Relaxed structures: Zn13AgTi14O42

A second Ag atom was put on Zn sites at different distances from the first, in Ag-doped ZnTiO3. All runs used one cell of 70 atoms, in which the atoms and the lattice relaxed.

Zn13AgTi14O42 (R3), spin-polarized, relaxed in r2SCAN:
{"group": "R3", "cell": {"a": 13.494, "c": 13.776}, "sites": [["Ag", "3a", 0, 0, 0.0003], ["O", "9b", 0.0068, 0.3215, 0.7181], ["O", "9b", 0.0133, 0.6791, 0.5495], ["O", "9b", 0.0309, 0.1344, 0.7158], ["O", "9b", 0.0343, 0.478, 0.5501], ["O", "9b", 0.0448, 0.4587, 0.8855], ["O", "9b", 0.0549, 0.1336, 0.3826], ["O", "9b", 0.0636, 0.4907, 0.2169], ["O", "9b", 0.0638, 0.1743, 0.0537], ["O", "9b", 0.1271, 0.7515, 0.0479], ["O", "9b", 0.133, 0.1012, 0.8794], ["O", "9b", 0.1405, 0.0792, 0.215], ["O", "9b", 0.1513, 0.7783, 0.3832], ["O", "9b", 0.1515, 0.7532, 0.7152], ["O", "9b", 0.1582, 0.1088, 0.5494], ["Ti", "3a", 0, 0, 0.278], ["Ti", "3a", 0, 0, 0.7773], ["Ti", "9b", 0.0479, 0.8075, 0.9458], ["Ti", "9b", 0.048, 0.8104, 0.445], ["Ti", "9b", 0.142, 0.4256, 0.7806], ["Ti", "9b", 0.1436, 0.4297, 0.2793], ["Zn", "3a", 0, 0, 0.4987], ["Zn", "9b", 0.0474, 0.8093, 0.6656], ["Zn", "9b", 0.0498, 0.8113, 0.1673], ["Zn", "9b", 0.1412, 0.4279, 0.0005], ["Zn", "9b", 0.1422, 0.4271, 0.4989]]}

Zn13AgTi14O42 (R3), spin-polarized, relaxed in PBEsol:
{"group": "R3", "cell": {"a": 13.458, "c": 13.741}, "sites": [["Ag", "3a", 0, 0, 0.9998], ["O", "9b", 0.0009, 0.6539, 0.784], ["O", "9b", 0.0188, 0.3451, 0.9487], ["O", "9b", 0.0318, 0.899, 0.1213], ["O", "9b", 0.0396, 0.5548, 0.9504], ["O", "9b", 0.0421, 0.5819, 0.2857], ["O", "9b", 0.0495, 0.891, 0.4508], ["O", "9b", 0.0614, 0.9209, 0.7851], ["O", "9b", 0.0651, 0.5802, 0.6184], ["O", "9b", 0.1252, 0.3783, 0.448], ["O", "9b", 0.1335, 0.0549, 0.6176], ["O", "9b", 0.1344, 0.0309, 0.2847], ["O", "9b", 0.1448, 0.3676, 0.7833], ["O", "9b", 0.1575, 0.3971, 0.1167], ["O", "9b", 0.1742, 0.0639, 0.9465], ["Ti", "3a", 0, 0, 0.2223], ["Ti", "3a", 0, 0, 0.7214], ["Ti", "9b", 0.0471, 0.2369, 0.387], ["Ti", "9b", 0.0497, 0.2406, 0.8856], ["Ti", "9b", 0.1412, 0.7143, 0.7203], ["Ti", "9b", 0.1436, 0.7146, 0.2212], ["Zn", "3a", 0, 0, 0.5009], ["Zn", "9b", 0.0467, 0.2389, 0.6657], ["Zn", "9b", 0.0483, 0.2397, 0.1676], ["Zn", "9b", 0.1425, 0.714, 0.0009], ["Zn", "9b", 0.1444, 0.7163, 0.4987]]}

Zn13AgTi14O42 (R3), spin-polarized, relaxed in r2SCAN+D3(BJ):
{"group": "R3", "cell": {"a": 13.458, "c": 13.708}, "sites": [["Ag", "3a", 0, 0, 0.9985], ["O", "9b", 0.0006, 0.6539, 0.784], ["O", "9b", 0.0186, 0.3453, 0.9487], ["O", "9b", 0.0318, 0.899, 0.1209], ["O", "9b", 0.0399, 0.5551, 0.9503], ["O", "9b", 0.0423, 0.5819, 0.2857], ["O", "9b", 0.0492, 0.8911, 0.4508], ["O", "9b", 0.0613, 0.9207, 0.7853], ["O", "9b", 0.065, 0.5803, 0.6183], ["O", "9b", 0.1254, 0.3784, 0.448], ["O", "9b", 0.1335, 0.0546, 0.6176], ["O", "9b", 0.1346, 0.031, 0.2844], ["O", "9b", 0.1445, 0.3675, 0.7834], ["O", "9b", 0.1574, 0.3968, 0.1166], ["O", "9b", 0.1748, 0.0641, 0.9466], ["Ti", "3a", 0, 0, 0.2222], ["Ti", "3a", 0, 0, 0.7217], ["Ti", "9b", 0.0472, 0.2369, 0.3871], ["Ti", "9b", 0.0496, 0.241, 0.8858], ["Ti", "9b", 0.1409, 0.7144, 0.7206], ["Ti", "9b", 0.1438, 0.7148, 0.2214], ["Zn", "3a", 0, 0, 0.5011], ["Zn", "9b", 0.0468, 0.2389, 0.6659], ["Zn", "9b", 0.0484, 0.2395, 0.1674], ["Zn", "9b", 0.1426, 0.7141, 0.0008], ["Zn", "9b", 0.1445, 0.7164, 0.499]]}

Zn6AgTi7O21 (P1), close pair, relaxed in r2SCAN:
70
Lattice="7.6438 -1.4831 -4.5864 -5.1139 -5.9413 -4.6134 -2.5496 7.3968 -4.5833" pbc="T T T"
Ag -0.096 -0.051 -13.467
O 0.636 -1.531 -10.839
O -1.583 0.335 -10.808
O 1.002 1.308 -10.84
Ti -0.002 -0.02 -9.956
Zn 2.574 1.445 -9.207
Zn -2.586 1.474 -9.196
Zn -0.035 -2.994 -9.144
O 1.502 3.041 -8.664
O 1.868 -2.932 -8.562
O 1.547 -5.483 -8.48
O -1.045 -4.604 -8.469
O -3.227 -3.022 -8.523
O -0.913 -1.301 -8.529
O 4.185 -1.3 -8.508
O -3.506 -0.192 -8.536
O 1.55 -0.135 -8.512
O -5.552 1.385 -8.47
O -0.708 1.401 -8.489
O 4.45 1.393 -8.471
O -3.437 3.168 -8.491
O -0.984 4.286 -8.496
O 3.917 4.106 -8.341
Ti -2.568 -1.504 -7.677
Ti 2.522 -1.487 -7.67
Ti -0.052 2.901 -7.668
Ti -0.017 -5.903 -7.618
Ti -5.079 2.96 -7.631
Ti 5.158 2.829 -7.533
Ag 2.473 4.331 -6.976
Zn 2.526 -4.462 -6.873
Zn -2.546 -4.432 -6.914
Zn -5.086 0.007 -6.853
Zn -0.008 -0.021 -6.917
Zn 5.073 -0.039 -6.902
Zn -2.52 4.424 -6.916
O -4.443 -4.443 -6.302
O 3.439 -2.797 -6.254
O 6.038 -1.666 -6.256
O -1.589 6.079 -6.272
O -1.58 -6.079 -6.213
O 0.621 -4.446 -6.202
O -1.649 -2.766 -6.213
O -4.123 -1.622 -6.224
O 0.987 -1.626 -6.211
O -1.895 -0.055 -6.217
O 3.201 -0.072 -6.182
O 6.016 1.641 -6.212
O -4.173 1.679 -6.179
O 0.923 1.658 -6.235
O -1.559 2.798 -6.197
O -4.411 4.399 -6.219
O 3.602 2.716 -6.102
O 0.629 4.356 -6.13
Ti -5.058 -3.006 -5.364
Ti 5.067 -2.981 -5.407
Ti -0.019 -2.942 -5.345
Ti 2.5 1.404 -5.302
Ti -2.524 1.45 -5.34
Ti -0.044 5.98 -5.303
Zn -2.557 -1.48 -4.623
Zn 2.529 -1.494 -4.608
Zn -0.002 2.969 -4.595
O -3.532 -3.129 -3.95
O -0.659 -1.508 -3.922
O 4.436 -1.516 -3.927
O 1.629 0.18 -3.922
O -0.974 1.325 -3.918
O -0.948 4.635 -3.914
Ti -0.01 -0.007 -3.025

Zn6AgTi7O21 (P1), close pair, relaxed in PBEsol:
70
Lattice="7.624 -1.4768 -4.5792 -5.0977 -5.9182 -4.6007 -2.5427 7.3751 -4.5786" pbc="T T T"
Ag -0.095 -0.042 -13.48
O 0.64 -1.524 -10.814
O -1.585 0.329 -10.786
O 0.998 1.315 -10.813
Ti -0.002 -0.015 -9.932
Zn 2.57 1.442 -9.187
Zn -2.576 1.476 -9.178
Zn -0.033 -2.979 -9.123
O 1.507 3.041 -8.644
O 1.552 -5.47 -8.462
O -1.038 -4.588 -8.451
O -3.214 -3.007 -8.509
O 1.864 -2.923 -8.547
O -0.912 -1.288 -8.514
O 4.177 -1.29 -8.49
O -3.5 -0.185 -8.524
O 1.543 -0.136 -8.499
O -5.558 1.386 -8.454
O -0.7 1.403 -8.478
O 4.443 1.393 -8.462
O -3.434 3.161 -8.477
O -0.981 4.274 -8.485
O 3.917 4.112 -8.322
Ti -2.561 -1.492 -7.654
Ti -0.014 -5.891 -7.598
Ti 2.519 -1.478 -7.65
Ti -0.049 2.899 -7.645
Ti -5.072 2.959 -7.608
Ti 5.145 2.828 -7.515
Ag 2.461 4.323 -6.963
Zn -2.53 -4.413 -6.9
Zn 2.521 -4.438 -6.858
Zn -0.007 -0.018 -6.905
Zn 5.065 -0.036 -6.89
Zn -2.518 4.412 -6.908
Zn -5.07 0.011 -6.838
O -4.424 -4.428 -6.295
O -1.586 6.062 -6.273
O -1.574 -6.058 -6.199
O 0.62 -4.432 -6.193
O -1.643 -2.751 -6.203
O 3.438 -2.782 -6.242
O 6.034 -1.66 -6.242
O -4.107 -1.616 -6.211
O 0.985 -1.62 -6.202
O -1.889 -0.052 -6.209
O 3.195 -0.068 -6.182
O 6.011 1.634 -6.203
O -4.16 1.679 -6.172
O 0.921 1.656 -6.228
O -1.557 2.791 -6.192
O -4.4 4.391 -6.207
O 3.601 2.709 -6.095
O 0.627 4.345 -6.119
Ti 5.058 -2.965 -5.382
Ti -5.042 -2.993 -5.345
Ti -0.018 -2.932 -5.329
Ti 2.498 1.407 -5.292
Ti -2.516 1.45 -5.325
Ti -0.047 5.963 -5.291
Zn -2.548 -1.471 -4.613
Zn 2.519 -1.486 -4.605
Zn -0.001 2.961 -4.584
O -3.52 -3.114 -3.94
O -0.655 -1.502 -3.919
O 4.418 -1.503 -3.931
O 1.623 0.186 -3.921
O -0.971 1.322 -3.916
O -0.945 4.624 -3.911
Ti -0.006 -0.005 -3.018

Zn6AgTi7O21 (P1), close pair, relaxed in r2SCAN+D3(BJ):
70
Lattice="7.6246 -1.4782 -4.5675 -5.1038 -5.9325 -4.5956 -2.5385 7.3738 -4.5569" pbc="T T T"
Ag -0.094 -0.054 -13.38
O 0.633 -1.537 -10.796
O -1.573 0.339 -10.754
O 1.004 1.299 -10.795
Ti 0 -0.025 -9.907
Zn 2.571 1.434 -9.162
Zn -0.031 -2.993 -9.111
Zn -2.579 1.461 -9.145
O 1.49 3.021 -8.646
O -3.221 -3.028 -8.485
O 1.866 -2.929 -8.527
O -0.909 -1.307 -8.496
O 4.177 -1.297 -8.471
O -3.496 -0.202 -8.502
O 1.544 -0.137 -8.473
O -3.422 3.152 -8.454
O -0.981 4.272 -8.455
O 1.542 -5.47 -8.447
O -1.044 -4.598 -8.442
O -5.534 1.372 -8.436
O -0.705 1.385 -8.448
O 4.44 1.384 -8.434
O 3.91 4.084 -8.319
Ti -0.014 -5.886 -7.575
Ti -2.56 -1.511 -7.64
Ti 2.517 -1.489 -7.631
Ti -5.064 2.942 -7.593
Ti -0.043 2.886 -7.635
Ti 5.15 2.823 -7.502
Zn -2.546 -4.428 -6.88
Zn -0.01 -0.025 -6.884
Zn 5.065 -0.037 -6.866
Ag 2.477 4.32 -6.945
Zn -2.506 4.406 -6.877
Zn 2.523 -4.45 -6.837
Zn -5.072 0 -6.821
O -4.438 -4.442 -6.274
O -1.576 -6.064 -6.192
O 0.619 -4.434 -6.185
O -1.65 -2.766 -6.188
O 3.426 -2.785 -6.226
O 6.022 -1.662 -6.226
O -4.112 -1.624 -6.2
O 0.985 -1.619 -6.184
O -1.89 -0.064 -6.19
O 3.199 -0.075 -6.151
O 0.919 1.649 -6.208
O 5.993 1.641 -6.177
O -4.162 1.669 -6.154
O -1.552 2.787 -6.166
O -4.393 4.379 -6.195
O -1.584 6.06 -6.238
O 3.578 2.726 -6.081
O 0.632 4.34 -6.104
Ti 5.056 -2.982 -5.383
Ti -5.045 -3.003 -5.335
Ti -0.02 -2.935 -5.319
Ti -2.516 1.439 -5.311
Ti 2.492 1.396 -5.271
Ti -0.035 5.958 -5.275
Zn -2.551 -1.479 -4.599
Zn 2.525 -1.493 -4.58
Zn 0 2.954 -4.574
O -3.527 -3.121 -3.937
O -0.659 -1.508 -3.907
O 4.423 -1.533 -3.884
O 1.626 0.178 -3.903
O -0.972 1.32 -3.899
O -0.936 4.62 -3.898
Ti -0.013 -0.012 -3

Zn6AgTi7O21 (P1), middle pair, spin-polarized, relaxed in r2SCAN:
70
Lattice="7.6701 -1.4765 -4.5877 -5.1177 -5.9093 -4.5936 -2.5607 7.3909 -4.5972" pbc="T T T"
Ag -0.031 0.014 -13.348
O 0.684 -1.499 -10.837
O -1.616 0.176 -10.849
O 0.972 1.328 -10.83
Ti 0.075 -0.024 -9.917
Ag -2.571 1.479 -9.314
Zn -0.003 -2.985 -9.197
Zn 2.589 1.511 -9.173
O 1.547 -5.447 -8.456
O -1.041 -4.567 -8.481
O -3.22 -3.011 -8.497
O 1.886 -2.904 -8.536
O -0.897 -1.302 -8.529
O 4.197 -1.286 -8.507
O -3.546 -0.254 -8.492
O 1.575 -0.114 -8.526
O -5.507 1.409 -8.496
O -0.603 1.404 -8.469
O 4.473 1.386 -8.478
O 1.577 3.12 -8.53
O 3.951 4.068 -8.464
O -0.984 4.301 -8.521
O -3.461 3.263 -8.447
Ti -0.04 -5.89 -7.674
Ti -2.518 -1.516 -7.634
Ti 2.563 -1.471 -7.65
Ti 5.094 2.913 -7.622
Ti -5.131 2.966 -7.614
Ti -0.003 3.004 -7.632
Zn -2.572 -4.423 -6.907
Zn 2.551 -4.403 -6.876
Zn -5.054 -0.006 -6.883
Zn -0.006 0.036 -6.896
Zn 5.1 0 -6.906
Zn -2.58 4.411 -6.886
Zn 2.548 4.4 -6.87
O -4.468 -4.435 -6.283
O 6.048 -1.653 -6.287
O -1.619 6.052 -6.29
O -1.595 -6.064 -6.233
O 0.644 -4.437 -6.181
O -1.645 -2.773 -6.201
O 3.447 -2.756 -6.209
O -4.118 -1.627 -6.191
O 0.966 -1.593 -6.215
O -1.9 -0.05 -6.219
O 3.207 -0.036 -6.199
O -4.189 1.685 -6.18
O 0.91 1.684 -6.196
O 6.022 1.669 -6.208
O -1.572 2.805 -6.205
O 3.558 2.792 -6.163
O -4.477 4.385 -6.202
O 0.665 4.39 -6.215
Ti -5.107 -2.984 -5.365
Ti 5.129 -2.928 -5.357
Ti -2.543 1.466 -5.353
Ti -0.023 -2.856 -5.303
Ti 2.535 1.467 -5.335
Ti -0.096 5.876 -5.332
Zn -2.59 -1.476 -4.589
Zn 2.562 -1.473 -4.613
Zn 0.005 2.947 -4.591
O -3.561 -3.115 -3.919
O -0.671 -1.496 -3.939
O 4.47 -1.51 -3.938
O 1.632 0.178 -3.917
O -0.98 1.322 -3.927
O -0.937 4.624 -3.948
Ti -0.005 0.019 -3.022

Zn6AgTi7O21 (P1), middle pair, spin-polarized, relaxed in r2SCAN+D3(BJ):
70
Lattice="7.6511 -1.4719 -4.5662 -5.1044 -5.8944 -4.5701 -2.553 7.3723 -4.5748" pbc="T T T"
Ag -0.031 0.015 -13.266
O 0.684 -1.499 -10.787
O -1.611 0.176 -10.801
O 0.971 1.329 -10.778
Ti 0.076 -0.024 -9.864
Ag -2.563 1.474 -9.266
Zn -0.002 -2.976 -9.148
Zn 2.583 1.507 -9.126
O -3.211 -3.006 -8.456
O 1.884 -2.899 -8.501
O -0.891 -1.297 -8.489
O 4.191 -1.281 -8.469
O -3.539 -0.253 -8.456
O 1.571 -0.112 -8.485
O -5.492 1.405 -8.46
O 1.575 3.113 -8.493
O -0.984 4.291 -8.482
O 1.545 -5.433 -8.419
O -1.038 -4.552 -8.442
O -0.6 1.397 -8.43
O 4.461 1.382 -8.441
O -3.45 3.256 -8.409
O 3.941 4.057 -8.429
Ti -0.039 -5.876 -7.634
Ti -2.511 -1.511 -7.592
Ti 2.56 -1.468 -7.609
Ti 5.085 2.906 -7.583
Ti -5.116 2.96 -7.574
Ti -0.001 2.996 -7.591
Zn -2.566 -4.413 -6.868
Zn -0.006 0.035 -6.857
Zn 5.089 0 -6.869
Zn 2.546 -4.391 -6.837
Zn -5.042 -0.005 -6.845
Zn -2.571 4.402 -6.848
Zn 2.542 4.389 -6.834
O 6.036 -1.646 -6.256
O -1.617 6.04 -6.26
O -1.589 -6.048 -6.206
O -4.456 -4.427 -6.249
O 0.643 -4.428 -6.155
O -1.643 -2.767 -6.172
O 3.436 -2.746 -6.182
O -4.104 -1.62 -6.164
O 0.967 -1.588 -6.189
O -1.895 -0.053 -6.19
O 3.201 -0.037 -6.172
O -4.181 1.682 -6.152
O 0.906 1.68 -6.17
O 6.004 1.667 -6.182
O -1.567 2.801 -6.176
O -4.464 4.372 -6.176
O 0.665 4.376 -6.188
O 3.55 2.788 -6.137
Ti -5.093 -2.972 -5.333
Ti 5.118 -2.92 -5.327
Ti -0.02 -2.85 -5.274
Ti -2.536 1.464 -5.323
Ti 2.53 1.463 -5.306
Ti -0.093 5.863 -5.302
Zn -2.579 -1.472 -4.563
Zn 2.555 -1.469 -4.586
Zn 0.006 2.94 -4.566
O -3.553 -3.103 -3.901
O -0.669 -1.494 -3.92
O 4.456 -1.511 -3.92
O 1.631 0.179 -3.9
O -0.977 1.321 -3.911
O -0.93 4.611 -3.929
Ti -0.005 0.021 -3

Zn6AgTi7O21 (R3), far pair, spin-polarized, relaxed in r2SCAN:
{"group": "R3", "cell": {"a": 13.538, "c": 13.789}, "sites": [["Ag", "3a", 0, 0, 0.0268], ["Ag", "3a", 0, 0, 0.4893], ["O", "9b", 0.0056, 0.3199, 0.7185], ["O", "9b", 0.0149, 0.6797, 0.5483], ["O", "9b", 0.0303, 0.134, 0.7149], ["O", "9b", 0.0335, 0.4779, 0.5495], ["O", "9b", 0.0462, 0.4591, 0.8871], ["O", "9b", 0.0543, 0.1354, 0.3809], ["O", "9b", 0.0634, 0.4888, 0.2166], ["O", "9b", 0.0681, 0.1842, 0.0527], ["O", "9b", 0.1271, 0.748, 0.0465], ["O", "9b", 0.1328, 0.1017, 0.8765], ["O", "9b", 0.1399, 0.0799, 0.2129], ["O", "9b", 0.1512, 0.7778, 0.3836], ["O", "9b", 0.1523, 0.7537, 0.7138], ["O", "9b", 0.1641, 0.1147, 0.5522], ["Ti", "3a", 0, 0, 0.2737], ["Ti", "3a", 0, 0, 0.7792], ["Ti", "9b", 0.0459, 0.8119, 0.9448], ["Ti", "9b", 0.0476, 0.8051, 0.4468], ["Ti", "9b", 0.1406, 0.4284, 0.2812], ["Ti", "9b", 0.1414, 0.426, 0.7797], ["Zn", "9b", 0.0477, 0.8097, 0.6668], ["Zn", "9b", 0.0503, 0.8099, 0.1683], ["Zn", "9b", 0.1409, 0.4248, 0.9994], ["Zn", "9b", 0.1424, 0.4285, 0.4996]]}

Zn6AgTi7O21 (R3), far pair, spin-polarized, relaxed in PBEsol:
{"group": "R3", "cell": {"a": 13.498, "c": 13.757}, "sites": [["Ag", "3a", 0, 0, 0.5106], ["Ag", "3a", 0, 0, 0.9736], ["O", "9b", 0.002, 0.6535, 0.785], ["O", "9b", 0.0192, 0.3463, 0.9484], ["O", "9b", 0.0312, 0.8987, 0.1239], ["O", "9b", 0.0398, 0.5551, 0.95], ["O", "9b", 0.0453, 0.585, 0.2871], ["O", "9b", 0.0494, 0.8852, 0.4479], ["O", "9b", 0.06, 0.9199, 0.787], ["O", "9b", 0.065, 0.5797, 0.6196], ["O", "9b", 0.1256, 0.3797, 0.4466], ["O", "9b", 0.134, 0.0303, 0.2855], ["O", "9b", 0.1355, 0.0547, 0.6197], ["O", "9b", 0.1447, 0.3669, 0.7839], ["O", "9b", 0.1556, 0.3969, 0.1173], ["O", "9b", 0.183, 0.0678, 0.9473], ["Ti", "3a", 0, 0, 0.2205], ["Ti", "3a", 0, 0, 0.7258], ["Ti", "9b", 0.0453, 0.2381, 0.3852], ["Ti", "9b", 0.049, 0.2404, 0.8863], ["Ti", "9b", 0.1386, 0.7141, 0.2196], ["Ti", "9b", 0.1455, 0.7124, 0.7212], ["Zn", "9b", 0.0472, 0.2383, 0.1671], ["Zn", "9b", 0.0493, 0.2418, 0.6668], ["Zn", "9b", 0.143, 0.7141, 0.9998], ["Zn", "9b", 0.1431, 0.717, 0.4977]]}

Zn6AgTi7O21 (R3), far pair, spin-polarized, relaxed in r2SCAN+D3(BJ):
{"group": "R3", "cell": {"a": 13.502, "c": 13.722}, "sites": [["Ag", "3a", 0, 0, 0.0272], ["Ag", "3a", 0, 0, 0.4896], ["O", "9b", 0.0055, 0.3199, 0.7183], ["O", "9b", 0.0148, 0.6796, 0.5482], ["O", "9b", 0.0304, 0.1342, 0.7148], ["O", "9b", 0.0334, 0.4777, 0.5493], ["O", "9b", 0.0464, 0.4593, 0.8869], ["O", "9b", 0.0541, 0.1353, 0.3806], ["O", "9b", 0.0633, 0.4889, 0.2163], ["O", "9b", 0.0681, 0.1842, 0.0525], ["O", "9b", 0.127, 0.748, 0.0462], ["O", "9b", 0.1325, 0.1014, 0.8765], ["O", "9b", 0.1401, 0.0801, 0.2127], ["O", "9b", 0.1514, 0.7779, 0.3834], ["O", "9b", 0.152, 0.7535, 0.7138], ["O", "9b", 0.164, 0.1148, 0.552], ["Ti", "3a", 0, 0, 0.2738], ["Ti", "3a", 0, 0, 0.7797], ["Ti", "9b", 0.046, 0.8119, 0.9452], ["Ti", "9b", 0.0477, 0.8052, 0.4469], ["Ti", "9b", 0.1406, 0.4284, 0.2814], ["Ti", "9b", 0.1414, 0.4259, 0.78], ["Zn", "9b", 0.0477, 0.8097, 0.6671], ["Zn", "9b", 0.0503, 0.8099, 0.1685], ["Zn", "9b", 0.141, 0.4248, 0.9997], ["Zn", "9b", 0.1425, 0.4285, 0.4999]]}
